Relaxed structures: MgZn4SeTe4

Hydrostatic pressure was applied to MgZn4SeTe4. The atoms and the lattice relaxed at each pressure.

MgZn4SeTe4 (R3m), relaxed in r2SCAN (our DFT code):
{"group": "R3m", "cell": {"a": 4.305, "c": 52.995}, "sites": [["Mg", "3a", 0, 0, 0.098], ["Se", "3a", 0, 0, 0.6484], ["Te", "3a", 0, 0, 0.0453], ["Te", "3a", 0, 0, 0.2523], ["Te", "3a", 0, 0, 0.4523], ["Te", "3a", 0, 0, 0.8523], ["Zn", "3a", 0, 0, 0.3022], ["Zn", "3a", 0, 0, 0.5022], ["Zn", "3a", 0, 0, 0.6947], ["Zn", "3a", 0, 0, 0.9021]]}

MgZn4SeTe4 (R3m), relaxed in OFR2 (VASP):
{"group": "R3m", "cell": {"a": 4.265, "c": 52.571}, "sites": [["Mg", "3a", 0, 0, 0.0979], ["Se", "3a", 0, 0, 0.6484], ["Te", "3a", 0, 0, 0.0453], ["Te", "3a", 0, 0, 0.2523], ["Te", "3a", 0, 0, 0.4524], ["Te", "3a", 0, 0, 0.8523], ["Zn", "3a", 0, 0, 0.3023], ["Zn", "3a", 0, 0, 0.5022], ["Zn", "3a", 0, 0, 0.6948], ["Zn", "3a", 0, 0, 0.9021]]}

MgZn4SeTe4 (R3m), relaxed in WC (SIESTA):
{"group": "R3m", "cell": {"a": 4.276, "c": 52.636}, "sites": [["Mg", "3a", 0, 0, 0.0975], ["Se", "3a", 0, 0, 0.648], ["Te", "3a", 0, 0, 0.0445], ["Te", "3a", 0, 0, 0.2526], ["Te", "3a", 0, 0, 0.4526], ["Te", "3a", 0, 0, 0.8527], ["Zn", "3a", 0, 0, 0.3027], ["Zn", "3a", 0, 0, 0.5024], ["Zn", "3a", 0, 0, 0.6944], ["Zn", "3a", 0, 0, 0.9025]]}

MgZn4SeTe4 (R3m), at 1 GPa, relaxed in r2SCAN (our DFT code):
{"group": "R3m", "cell": {"a": 4.276, "c": 52.67}, "sites": [["Mg", "3a", 0, 0, 0.098], ["Se", "3a", 0, 0, 0.6484], ["Te", "3a", 0, 0, 0.0453], ["Te", "3a", 0, 0, 0.2523], ["Te", "3a", 0, 0, 0.4523], ["Te", "3a", 0, 0, 0.8523], ["Zn", "3a", 0, 0, 0.3023], ["Zn", "3a", 0, 0, 0.5022], ["Zn", "3a", 0, 0, 0.6947], ["Zn", "3a", 0, 0, 0.9021]]}

MgZn4SeTe4 (R3m), at 1 GPa, relaxed in PBEsol (our DFT code):
{"group": "R3m", "cell": {"a": 4.243, "c": 52.382}, "sites": [["Mg", "3a", 0, 0, 0.9022], ["Se", "3a", 0, 0, 0.3518], ["Te", "3a", 0, 0, 0.1475], ["Te", "3a", 0, 0, 0.5473], ["Te", "3a", 0, 0, 0.7476], ["Te", "3a", 0, 0, 0.955], ["Zn", "3a", 0, 0, 0.0978], ["Zn", "3a", 0, 0, 0.3055], ["Zn", "3a", 0, 0, 0.4976], ["Zn", "3a", 0, 0, 0.6977]]}

MgZn4SeTe4 (R3m), at 1 GPa, relaxed in OFR2 (VASP):
{"group": "R3m", "cell": {"a": 4.239, "c": 52.285}, "sites": [["Mg", "3a", 0, 0, 0.9022], ["Se", "3a", 0, 0, 0.3517], ["Te", "3a", 0, 0, 0.1476], ["Te", "3a", 0, 0, 0.5476], ["Te", "3a", 0, 0, 0.7476], ["Te", "3a", 0, 0, 0.9548], ["Zn", "3a", 0, 0, 0.0978], ["Zn", "3a", 0, 0, 0.3053], ["Zn", "3a", 0, 0, 0.4978], ["Zn", "3a", 0, 0, 0.6977]]}

MgZn4SeTe4 (R3m), at 1 GPa, relaxed in HSE06 (our DFT code):
{"group": "R3m", "cell": {"a": 4.292, "c": 52.884}, "sites": [["Mg", "3a", 0, 0, 0.098], ["Se", "3a", 0, 0, 0.6485], ["Te", "3a", 0, 0, 0.0456], ["Te", "3a", 0, 0, 0.2523], ["Te", "3a", 0, 0, 0.4521], ["Te", "3a", 0, 0, 0.8522], ["Zn", "3a", 0, 0, 0.3024], ["Zn", "3a", 0, 0, 0.502], ["Zn", "3a", 0, 0, 0.6949], ["Zn", "3a", 0, 0, 0.9021]]}

MgZn4SeTe4 (R3m), at 2 GPa, relaxed in r2SCAN (our DFT code):
{"group": "R3m", "cell": {"a": 4.249, "c": 52.373}, "sites": [["Mg", "3a", 0, 0, 0.0979], ["Se", "3a", 0, 0, 0.6483], ["Te", "3a", 0, 0, 0.0453], ["Te", "3a", 0, 0, 0.2524], ["Te", "3a", 0, 0, 0.4524], ["Te", "3a", 0, 0, 0.8524], ["Zn", "3a", 0, 0, 0.3024], ["Zn", "3a", 0, 0, 0.5022], ["Zn", "3a", 0, 0, 0.6947], ["Zn", "3a", 0, 0, 0.9022]]}

MgZn4SeTe4 (R3m), at 2 GPa, relaxed in PBEsol (our DFT code):
{"group": "R3m", "cell": {"a": 4.217, "c": 52.09}, "sites": [["Mg", "3a", 0, 0, 0.0977], ["Se", "3a", 0, 0, 0.6481], ["Te", "3a", 0, 0, 0.045], ["Te", "3a", 0, 0, 0.2524], ["Te", "3a", 0, 0, 0.4527], ["Te", "3a", 0, 0, 0.8525], ["Zn", "3a", 0, 0, 0.3024], ["Zn", "3a", 0, 0, 0.5024], ["Zn", "3a", 0, 0, 0.6945], ["Zn", "3a", 0, 0, 0.9022]]}

MgZn4SeTe4 (R3m), at 2 GPa, relaxed in OFR2 (VASP):
{"group": "R3m", "cell": {"a": 4.215, "c": 52.011}, "sites": [["Mg", "3a", 0, 0, 0.9022], ["Se", "3a", 0, 0, 0.3518], ["Te", "3a", 0, 0, 0.1476], ["Te", "3a", 0, 0, 0.5475], ["Te", "3a", 0, 0, 0.7476], ["Te", "3a", 0, 0, 0.9548], ["Zn", "3a", 0, 0, 0.0978], ["Zn", "3a", 0, 0, 0.3054], ["Zn", "3a", 0, 0, 0.4977], ["Zn", "3a", 0, 0, 0.6976]]}

MgZn4SeTe4 (R3m), at 2 GPa, relaxed in HSE06 (our DFT code):
{"group": "R3m", "cell": {"a": 4.264, "c": 52.575}, "sites": [["Mg", "3a", 0, 0, 0.0979], ["Se", "3a", 0, 0, 0.6484], ["Te", "3a", 0, 0, 0.0456], ["Te", "3a", 0, 0, 0.2524], ["Te", "3a", 0, 0, 0.4521], ["Te", "3a", 0, 0, 0.8522], ["Zn", "3a", 0, 0, 0.3024], ["Zn", "3a", 0, 0, 0.502], ["Zn", "3a", 0, 0, 0.6949], ["Zn", "3a", 0, 0, 0.9021]]}

MgZn4SeTe4 (R3m), at 4 GPa, relaxed in r2SCAN (our DFT code):
{"group": "R3m", "cell": {"a": 4.201, "c": 51.843}, "sites": [["Mg", "3a", 0, 0, 0.0977], ["Se", "3a", 0, 0, 0.6482], ["Te", "3a", 0, 0, 0.0453], ["Te", "3a", 0, 0, 0.2525], ["Te", "3a", 0, 0, 0.4524], ["Te", "3a", 0, 0, 0.8524], ["Zn", "3a", 0, 0, 0.3025], ["Zn", "3a", 0, 0, 0.5022], ["Zn", "3a", 0, 0, 0.6947], ["Zn", "3a", 0, 0, 0.9022]]}

MgZn4SeTe4 (R3m), at 4 GPa, relaxed in PBEsol (our DFT code):
{"group": "R3m", "cell": {"a": 4.169, "c": 51.567}, "sites": [["Mg", "3a", 0, 0, 0.9024], ["Se", "3a", 0, 0, 0.352], ["Te", "3a", 0, 0, 0.1474], ["Te", "3a", 0, 0, 0.5473], ["Te", "3a", 0, 0, 0.7475], ["Te", "3a", 0, 0, 0.9549], ["Zn", "3a", 0, 0, 0.0978], ["Zn", "3a", 0, 0, 0.3056], ["Zn", "3a", 0, 0, 0.4976], ["Zn", "3a", 0, 0, 0.6975]]}

MgZn4SeTe4 (R3m), at 4 GPa, relaxed in OFR2 (VASP):
{"group": "R3m", "cell": {"a": 4.165, "c": 51.451}, "sites": [["Mg", "3a", 0, 0, 0.9023], ["Se", "3a", 0, 0, 0.3519], ["Te", "3a", 0, 0, 0.1476], ["Te", "3a", 0, 0, 0.5475], ["Te", "3a", 0, 0, 0.7475], ["Te", "3a", 0, 0, 0.9547], ["Zn", "3a", 0, 0, 0.0979], ["Zn", "3a", 0, 0, 0.3053], ["Zn", "3a", 0, 0, 0.4978], ["Zn", "3a", 0, 0, 0.6975]]}

MgZn4SeTe4 (R3m), at 4 GPa, relaxed in HSE06 (our DFT code):
{"group": "R3m", "cell": {"a": 4.215, "c": 52.029}, "sites": [["Mg", "3a", 0, 0, 0.0978], ["Se", "3a", 0, 0, 0.6483], ["Te", "3a", 0, 0, 0.0456], ["Te", "3a", 0, 0, 0.2525], ["Te", "3a", 0, 0, 0.4521], ["Te", "3a", 0, 0, 0.8523], ["Zn", "3a", 0, 0, 0.3025], ["Zn", "3a", 0, 0, 0.502], ["Zn", "3a", 0, 0, 0.6948], ["Zn", "3a", 0, 0, 0.9021]]}

MgZn4SeTe4 (R3m), at 4 GPa, relaxed in WC (SIESTA):
{"group": "R3m", "cell": {"a": 4.184, "c": 51.492}, "sites": [["Mg", "3a", 0, 0, 0.9028], ["Se", "3a", 0, 0, 0.3522], ["Te", "3a", 0, 0, 0.1473], ["Te", "3a", 0, 0, 0.5476], ["Te", "3a", 0, 0, 0.7471], ["Te", "3a", 0, 0, 0.9554], ["Zn", "3a", 0, 0, 0.0974], ["Zn", "3a", 0, 0, 0.3056], ["Zn", "3a", 0, 0, 0.4977], ["Zn", "3a", 0, 0, 0.6968]]}
